Computed properties of TlHfS2Cl (P21/m)

The starting structure is a calculated one from the Alexandria database (agm005002056).

How was it computed?
We optimised the atoms and lattice with plane-wave HSE06 in our DFT code, keeping the symmetry. For comparison we relaxed it with r2SCAN (our DFT code) and the machine-learned potential MACE-MPA-0.

Computing times, on virtual CPUs of a shared AMD EPYC server
Method | k-points | One run
HSE06 (our DFT code) | 4×8×3 | 63 s on 4 CPUs
HSE06 (VASP) | 2×4×2 | not given
r2SCAN (our DFT code) | 4×8×3 | 90 s on 1 CPU
MS1 (VASP) | 4×8×3 | not given
revTPSS (VASP) | 4×8×3 | not given
MACE-MPA-0 | n/a | under 1 s on 1 CPU
One run is the wall time to compute the 10-atom cell from scratch, at fixed geometry with those k-points, plus any analysis of its bands, orbitals and charges, which differs between methods. Semilocal runs correct the energies, forces and stresses of HSE06 (VASP) for a coarse k-mesh, and a single run's time leaves them out.

Spin-orbit coupling is left out of the properties listed below, though the crystal holds Tl. The formation energy's elemental references include the S8 molecule.

Where are the atoms?
The crystal is monoclinic (P21/m). Its primitive cell in fractional coordinates:
a, b, c = 8.501, 3.709, 8.923 Å; α, β, γ = 90°, 104.7°, 90°
S 0.1407 0.75 0.8872
S 0.8593 0.25 0.1128
S 0.5412 0.75 0.849
S 0.4588 0.25 0.151
Cl 0.7547 0.75 0.4251
Cl 0.2453 0.25 0.5749
Hf 0.6712 0.75 0.144
Hf 0.3288 0.25 0.856
Tl 0.1792 0.75 0.2523
Tl 0.8208 0.25 0.7477

Hf has 1 Cl at 2.43 and 5 S at 2.51 to 2.60 Å.

What does the calculation predict?
Band gap (eV): HSE06 gives 2.25, r2SCAN gives 1.73
Formation energy (eV/atom): HSE06 gives −1.480, r2SCAN gives −1.571, MACE-MPA-0 gives −1.404
Volume per atom (Å³): HSE06 gives 27.21, r2SCAN gives 26.64, MACE-MPA-0 gives 27.08
Bulk modulus (GPa): MACE-MPA-0 gives 27
Shear modulus (GPa): MACE-MPA-0 gives 11
Debye temperature from elasticity (K): MACE-MPA-0 gives 150

In HSE06 the gap is nearly direct; the valence edge is mainly S p; the conduction edge is mainly Hf d. PBEsol in our DFT code disagrees on the band gap, giving 1.16 eV.

What is known of its stability?
At 0 K, PBEsol in our DFT code finds no imaginary vibration at the zone centre.